Relaxed structures: ZrTiS4

One point defect at a time was put into ZrTiS4: Ti vacancy; Zr vacancy; H interstitial. The perfect cell has 24 atoms. Its lattice was held, and the atoms relaxed.

A neutral Ti vacancy in ZrTiS4 (P-3m1), 24-atom cell, spin-polarized, relaxed in PBE+D3(BJ) (GPAW):
{"group": "P-3m1", "cell": {"a": 7.017, "c": 11.193}, "sites": [["S", "2d", "1/3", "2/3", 0.3632], ["S", "2d", "1/3", "2/3", 0.875], ["S", "6i", 0.1668, 0.3336, 0.6356], ["S", "6i", 0.1696, 0.3392, 0.1139], ["Ti", "3e", 0, 0.5, 0], ["Zr", "1b", 0, 0, 0.5], ["Zr", "3f", 0, 0.5, 0.5]]}

A neutral H interstitial in ZrTiS4 (P-3m1), 24-atom cell, relaxed in PBE+D3(BJ) (GPAW):
{"group": "P3m1", "cell": {"a": 7.017, "c": 11.193}, "sites": [["H", "1c", "2/3", "1/3", 0.7614], ["S", "1a", 0, 0, 0.1293], ["S", "1a", 0, 0, 0.6315], ["S", "1c", "2/3", "1/3", 0.3609], ["S", "1c", "2/3", "1/3", 0.8832], ["S", "3d", 0.0022, 0.5011, 0.6313], ["S", "3d", 0.1665, 0.333, 0.3602], ["S", "3d", 0.1666, 0.3333, 0.8768], ["S", "3d", 0.5021, 0.0042, 0.1196], ["Ti", "1b", "1/3", "2/3", 0.0063], ["Ti", "3d", 0.3144, 0.1572, 0.0002], ["Zr", "1b", "1/3", "2/3", 0.4937], ["Zr", "3d", 0.333, 0.1665, 0.4958]]}
